Relaxed structures: La2MnCo3As4

In La2MnCo3As4, one As atom in 16 (site 2 of 3) was replaced by P or Ge. All runs used one cell of 40 atoms, in which the atoms and the lattice relaxed.

La2MnCo3As4 (P-4m2), spin-polarized, not the ground state, relaxed in r2SCAN:
{"group": "P-4m2", "cell": {"a": 4.212, "c": 9.914}, "sites": [["As", "1c", 0.5, 0.5, 0.5], ["As", "1d", 0, 0, 0.5], ["As", "2g", 0, 0.5, 0.851], ["Co", "1b", 0.5, 0.5, 0], ["Co", "2g", 0, 0.5, 0.606], ["La", "2g", 0, 0.5, 0.2665], ["Mn", "1a", 0, 0, 0]]}

P substituting for As (site 2 of 3) in La2MnCo3As4 (P-4m2), 1 in 16, spin-polarized, not the ground state, relaxed in r2SCAN:
{"group": "I-4m2", "cell": {"a": 8.412, "c": 19.789}, "sites": [["As", "2b", 0, 0, 0.5], ["As", "4f", 0, 0.5, 0.5], ["As", "8g", 0.2495, 0.2495, 0.5], ["As", "8i", 0, 0.2492, 0.6766], ["As", "8i", 0, 0.2498, 0.1742], ["Co", "8h", 0.2391, 0.2609, 0.25], ["Co", "8i", 0, 0.2414, 0.0507], ["Co", "8i", 0, 0.2503, 0.5535], ["La", "8i", 0, 0.2494, 0.8832], ["La", "8i", 0, 0.2499, 0.3838], ["Mn", "2c", 0, 0.5, 0.25], ["Mn", "2d", 0, 0.5, 0.75], ["Mn", "4e", 0, 0, 0.2496], ["P", "2a", 0, 0, 0]]}

P substituting for As (site 2 of 3) in La2MnCo3As4 (P-4m2), 1 in 16, spin-polarized, not the ground state, relaxed in PBEsol:
{"group": "I-4m2", "cell": {"a": 8.261, "c": 19.205}, "sites": [["As", "2b", 0, 0, 0.5], ["As", "4f", 0, 0.5, 0.0009], ["As", "8g", 0.2498, 0.2498, 0], ["As", "8i", 0, 0.2495, 0.1803], ["As", "8i", 0, 0.2505, 0.6804], ["Co", "8h", 0.2497, 0.2503, 0.25], ["Co", "8i", 0, 0.2421, 0.0546], ["Co", "8i", 0, 0.2505, 0.556], ["La", "8i", 0, 0.2485, 0.8799], ["La", "8i", 0, 0.2501, 0.3791], ["Mn", "2c", 0, 0.5, 0.25], ["Mn", "2d", 0, 0.5, 0.75], ["Mn", "4e", 0, 0, 0.2502], ["P", "2a", 0, 0, 0]]}

Ge substituting for As (site 2 of 3) in La2MnCo3As4 (P-4m2), 1 in 16, spin-polarized, not the ground state, relaxed in r2SCAN:
{"group": "I-4m2", "cell": {"a": 8.415, "c": 19.885}, "sites": [["As", "2b", 0, 0, 0.5], ["As", "4f", 0, 0.5, 0.5004], ["As", "8g", 0.2473, 0.2473, 0], ["As", "8i", 0, 0.249, 0.6764], ["As", "8i", 0, 0.25, 0.175], ["Co", "8h", 0.2403, 0.2597, 0.25], ["Co", "8i", 0, 0.2504, 0.5532], ["Co", "8i", 0, 0.2517, 0.0541], ["Ge", "2a", 0, 0, 0], ["La", "8i", 0, 0.2486, 0.3842], ["La", "8i", 0, 0.2514, 0.882], ["Mn", "2c", 0, 0.5, 0.25], ["Mn", "2d", 0, 0.5, 0.75], ["Mn", "4e", 0, 0, 0.25]]}

Ge substituting for As (site 2 of 3) in La2MnCo3As4 (P-4m2), 1 in 16, spin-polarized, not the ground state, relaxed in PBEsol:
{"group": "I-4m2", "cell": {"a": 8.266, "c": 19.284}, "sites": [["As", "2b", 0, 0, 0.5], ["As", "4f", 0, 0.5, 0.0002], ["As", "8g", 0.2473, 0.2473, 0], ["As", "8i", 0, 0.2497, 0.1808], ["As", "8i", 0, 0.2499, 0.6803], ["Co", "8h", 0.2498, 0.2502, 0.25], ["Co", "8i", 0, 0.2503, 0.5558], ["Co", "8i", 0, 0.2517, 0.0577], ["Ge", "2a", 0, 0, 0], ["La", "8i", 0, 0.2496, 0.3795], ["La", "8i", 0, 0.2505, 0.8788], ["Mn", "2c", 0, 0.5, 0.25], ["Mn", "2d", 0, 0.5, 0.75], ["Mn", "4e", 0, 0, 0.2505]]}
